Relaxed structures: CoGa2

In CoGa2, every Co atom was replaced by Mn, Fe, Ni or Rh. Each began in the structure of CoGa2, and the atoms and the lattice relaxed within its symmetry.

CoGa2 (P4/mmm), relaxed in vdW-DF3-opt2 (Quantum ESPRESSO):
{"group": "P4/mmm", "cell": {"a": 4.087, "c": 2.64}, "sites": [["Co", "1b", 0, 0, 0.5], ["Ga", "2f", 0, 0.5, 0]]}

CoGa2 (P4/mmm), relaxed in LDA (VASP):
{"group": "P4/mmm", "cell": {"a": 4.024, "c": 2.602}, "sites": [["Co", "1b", 0, 0, 0.5], ["Ga", "2f", 0, 0.5, 0]]}

CoGa2 (P4/mmm), relaxed in optB88-vdW (SIESTA):
{"group": "P4/mmm", "cell": {"a": 4.145, "c": 2.67}, "sites": [["Co", "1b", 0, 0, 0.5], ["Ga", "2f", 0, 0.5, 0]]}

MnGa2 (P4/mmm), spin-polarized, relaxed in PBEsol (GPAW):
{"group": "P4/mmm", "cell": {"a": 4.208, "c": 2.621}, "sites": [["Ga", "2f", 0, 0.5, 0], ["Mn", "1b", 0, 0, 0.5]]}

MnGa2 (P4/mmm), spin-polarized, relaxed in LDA (VASP):
{"group": "P4/mmm", "cell": {"a": 4.136, "c": 2.581}, "sites": [["Ga", "2f", 0, 0.5, 0], ["Mn", "1b", 0, 0, 0.5]]}

MnGa2 (P4/mmm), spin-polarized, relaxed in optB88-vdW (SIESTA):
{"group": "P4/mmm", "cell": {"a": 4.287, "c": 2.654}, "sites": [["Ga", "2f", 0, 0.5, 0], ["Mn", "1b", 0, 0, 0.5]]}

FeGa2 (P4/mmm), not the ground state, relaxed in r2SCAN (VASP) (doubtful):
{"group": "P4/mmm", "cell": {"a": 4.076, "c": 2.653}, "sites": [["Fe", "1b", 0, 0, 0.5], ["Ga", "2f", 0, 0.5, 0]]}

FeGa2 (P4/mmm), not the ground state, relaxed in PBEsol (GPAW) (doubtful):
{"group": "P4/mmm", "cell": {"a": 4.082, "c": 2.662}, "sites": [["Fe", "1b", 0, 0, 0.5], ["Ga", "2f", 0, 0.5, 0]]}

FeGa2 (P4/mmm), not the ground state, relaxed in LDA (VASP) (doubtful):
{"group": "P4/mmm", "cell": {"a": 4.015, "c": 2.632}, "sites": [["Fe", "1b", 0, 0, 0.5], ["Ga", "2f", 0, 0.5, 0]]}

FeGa2 (P4/mmm), not the ground state, relaxed in optB88-vdW (SIESTA) (doubtful):
{"group": "P4/mmm", "cell": {"a": 4.136, "c": 2.695}, "sites": [["Fe", "1b", 0, 0, 0.5], ["Ga", "2f", 0, 0.5, 0]]}

NiGa2 (P4/mmm), unstable to distortion according to a learned potential, relaxed in PBEsol (GPAW):
{"group": "P4/mmm", "cell": {"a": 4.097, "c": 2.668}, "sites": [["Ga", "2f", 0, 0.5, 0], ["Ni", "1b", 0, 0, 0.5]]}

NiGa2 (P4/mmm), unstable to distortion according to a learned potential, relaxed in LDA (VASP):
{"group": "P4/mmm", "cell": {"a": 4.039, "c": 2.636}, "sites": [["Ga", "2f", 0, 0.5, 0], ["Ni", "1b", 0, 0, 0.5]]}

NiGa2 (P4/mmm), unstable to distortion according to a learned potential, relaxed in optB88-vdW (SIESTA):
{"group": "P4/mmm", "cell": {"a": 4.159, "c": 2.716}, "sites": [["Ga", "2f", 0, 0.5, 0], ["Ni", "1b", 0, 0, 0.5]]}

RhGa2 (P4/mmm), unstable to distortion according to a learned potential, relaxed in PBEsol (GPAW):
{"group": "P4/mmm", "cell": {"a": 4.237, "c": 2.801}, "sites": [["Ga", "2f", 0, 0.5, 0], ["Rh", "1b", 0, 0, 0.5]]}

RhGa2 (P4/mmm), unstable to distortion according to a learned potential, relaxed in vdW-DF3-opt2 (Quantum ESPRESSO):
{"group": "P4/mmm", "cell": {"a": 4.265, "c": 2.82}, "sites": [["Ga", "2f", 0, 0.5, 0], ["Rh", "1b", 0, 0, 0.5]]}

RhGa2 (P4/mmm), unstable to distortion according to a learned potential, relaxed in LDA (VASP):
{"group": "P4/mmm", "cell": {"a": 4.192, "c": 2.775}, "sites": [["Ga", "2f", 0, 0.5, 0], ["Rh", "1b", 0, 0, 0.5]]}

RhGa2 (P4/mmm), unstable to distortion according to a learned potential, relaxed in optB88-vdW (SIESTA):
{"group": "P4/mmm", "cell": {"a": 4.346, "c": 2.854}, "sites": [["Ga", "2f", 0, 0.5, 0], ["Rh", "1b", 0, 0, 0.5]]}

RhGa2 (P4/mmm), held on the lattice of CoGa2, relaxed in r2SCAN (VASP):
{"group": "P4/mmm", "cell": {"a": 4.084, "c": 2.627}, "sites": [["Ga", "2f", 0, 0.5, 0], ["Rh", "1b", 0, 0, 0.5]]}

RhGa2 (P4/mmm), held on the lattice of CoGa2, relaxed in PBEsol (GPAW):
{"group": "P4/mmm", "cell": {"a": 4.087, "c": 2.636}, "sites": [["Ga", "2f", 0, 0.5, 0], ["Rh", "1b", 0, 0, 0.5]]}

RhGa2 (P4/mmm), held on the lattice of CoGa2, relaxed in LDA (VASP):
{"group": "P4/mmm", "cell": {"a": 4.025, "c": 2.602}, "sites": [["Ga", "2f", 0, 0.5, 0], ["Rh", "1b", 0, 0, 0.5]]}

RhGa2 (P4/mmm), held on the lattice of CoGa2, relaxed in optB88-vdW (SIESTA):
{"group": "P4/mmm", "cell": {"a": 4.145, "c": 2.671}, "sites": [["Ga", "2f", 0, 0.5, 0], ["Rh", "1b", 0, 0, 0.5]]}
